Monoclinic V2CrO3F6 from first principles

The starting structure is that of VOF2 (Cc), with the V on one of its sites replaced by Cr.

VASP relaxed the atoms and the lattice in PBE+U, with PBE PAW potentials (O, F, V_pv, Cr_pv), a 520 eV cutoff, Gaussian smearing of 0.05 eV, U = 3.25 eV on V d, U = 3.7 eV on Cr d and 5×5×2 k-points along the computed cell's own vectors. r2SCAN was run once at that geometry, with no U, from the same starting spins. Its potential for Cr has the 3p shell in the core. The spins are collinear and spin–orbit coupling is left out, so no moment has an orbital part. An atom's moment is the part within a sphere round it, so the atoms' moments needn't add up to the cell's. In a test, such moments on V to Ni lay typically 0.2 to 0.4 μB from measured ordered moments. In a test, a search of spin orders like the one below ended with antiparallel spins for three in four known antiferromagnets, and with parallel ones for seven in eight ferromagnets.

Computing times, on virtual CPUs of a shared Intel Xeon server
Method | k-points | Work | Runs | Total CPU time
PBE+U (VASP) | 5×5×2 | 1 cell of 24 atoms, relaxed | 4 | 4.9 h
r2SCAN (VASP) | 5×5×2 | 1 cell of 24 atoms, fixed geometry | 1 | 2.7 h
A total includes any relaxation, mostly from another method's geometry, and further runs for band edges, spin states, other properties or references, whose cells and meshes can differ.

The PBE+U formation energy is against the pure elements, each relaxed by the same method but with no U on V or Cr. It includes the fitted corrections of Wang et al. (2021) that the Materials Project uses: −0.687 eV for each O, −0.462 eV for each F, −1.700 eV for each V and −1.999 eV for each Cr. In a test on known compounds, such values lay typically 0.05 eV per atom from measured enthalpies, and over 0.18 in one case of ten. It doesn't show whether the crystal is stable against other compounds.

Net spin moment of the 24-atom cell: PBE+U gives 8.00 μB, r2SCAN gives 8.00 μB
Formation energy: PBE+U gives −2.783 eV/atom
Volume: PBE+U gives 13.26 Å³ per atom

In PBE+U the state given has parallel spins, and a gap at the computed k-points. Its spins started with sizes of 3 μB on V and 4 μB on Cr. The crystal was first relaxed from a start with parallel spins, and two other patterns of signs were then tried at that geometry. The first state is the one given. The nearest other had antiparallel spins that cancel, and lay within 1 meV per atom of Cr or V of it, above or below. So small a difference leaves the true order open. The relaxation kept the symmetry of the atoms and their starting spins. Any distortions of under 0.02 Å were then averaged out.

The crystal is monoclinic (Cc). Its 24-atom cell in extended XYZ format, in Å:
24
Lattice="4.5654 -2.6257 -0.0189 4.5654 2.6257 -0.0189 -0.2119 0 13.2709" pbc="T T T"
O 3.287 -1.43 12.143
O 1.965 1.101 3.321
O 5.474 -1.57 7.704
O 1.859 -1.101 9.957
O 3.393 1.43 5.508
O 5.58 1.57 1.068
F 2.537 1.479 9.954
F 4.43 -0.425 10.013
F 4.047 -1.172 5.423
F 7.517 -0.42 0.984
F 7.411 0.42 7.619
F 4.536 0.425 3.377
F 3.942 1.172 12.059
F 2.643 -1.479 3.319
F 4.871 -1.06 1.112
F 1.464 -0.449 5.49
F 1.358 0.449 12.125
F 4.765 1.06 7.747
V 4.534 -2.54 6.701
V 4.64 2.54 0.065
V 2.81 -0.255 11.054
V 2.916 0.255 4.418
Cr 5.961 -0.048 8.838
Cr 6.067 0.048 2.203

Spin moments in μB, in the same order of atoms:
PBE+U: −0.02 −0.05 −0.16 −0.05 −0.02 −0.16 0.01 0.00 0.01 0.01 0.01 0.00 0.01 0.01 0.01 0.00 0.00 0.01 1.14 1.14 0.08 0.08 2.86 2.86
r2SCAN: −0.02 −0.05 −0.19 −0.05 −0.02 −0.19 0.02 0.01 0.01 0.02 0.02 0.01 0.01 0.02 0.02 0.01 0.01 0.02 1.16 1.16 0.11 0.11 2.79 2.79